Sb4S2SeTe3 (Imm2)

The starting structure is that of Sb2Te3 (Immm), with 1/3 of the Te replaced by S and 1/6 of the Te replaced by Se in one ordered arrangement.

We optimised the atoms and lattice with plane-wave r2SCAN in VASP, keeping the symmetry. We then ran the hybrid HSE06 (VASP) on the result. For comparison we relaxed it with PBEsol (VASP) and the machine-learned potential MACE-MPA-0.

Computing times, on virtual CPUs of a shared Intel Xeon server
Method | k-points | One run
r2SCAN (VASP) | 8×8×8 | 4.3 min on 6 CPUs
PBEsol (VASP) | 8×8×8 | 5.4 min on 2 CPUs
HSE06 (VASP) | 8×8×8 | 1.7 h on 16 CPUs
MACE-MPA-0 | n/a | under 1 s on 1 CPU
One run is the wall time to compute the 10-atom cell from scratch, at fixed geometry with those k-points, plus any analysis of its bands, orbitals and charges, which differs between methods. HSE06 (VASP) takes its exact exchange from every second k-point along each axis.

A machine-learned potential finds that this structure, once disturbed, distorts and gains at least 140 meV per atom. The formation energy's elemental references include the S8 molecule. HSE06 tends to make a metal's bands too wide and its moments too large, so a GGA is often nearer to measurement. The density of states is a broadened average over interpolated bands, and can be 20% or more from the value at the Fermi level itself.

Orthorhombic, Imm2 (No. 44), with a = 4.213 Å, b = 5.995 Å, c = 23.203 Å
S 2a (0, 0, 0.1183), 2a (0, 0, 0.6776)
Se 2b (0, 1/2, 0.4976)
Sb 2b (0, 1/2, 0.1117), 2b (1/2, 0, 0.4012), 2b (0, 1/2, 0.3153), 2b (1/2, 0, 0.1879)
Te 2a (0, 0, 0.9065), 2a (0, 0, 0.2922), 2a (0, 0, 0.4917)

At 0 K, MACE-MPA-0 finds it unstable, with imaginary vibration at the zone centre (down to 112i cm⁻¹). In r2SCAN it is unstable against its elements.

Property | Method and value
Formation energy (eV/atom) | r2SCAN gives 0.057, PBEsol gives 0.014, MACE-MPA-0 gives 0.008
Volume per atom (Å³) | r2SCAN gives 29.31, PBEsol gives 27.47, MACE-MPA-0 gives 28.88
Density of states at E_F (states/eV per atom) | r2SCAN gives 0.38, HSE06 gives 0.29, PBEsol gives 0.51

It has no band gap in r2SCAN. It has none in HSE06 either.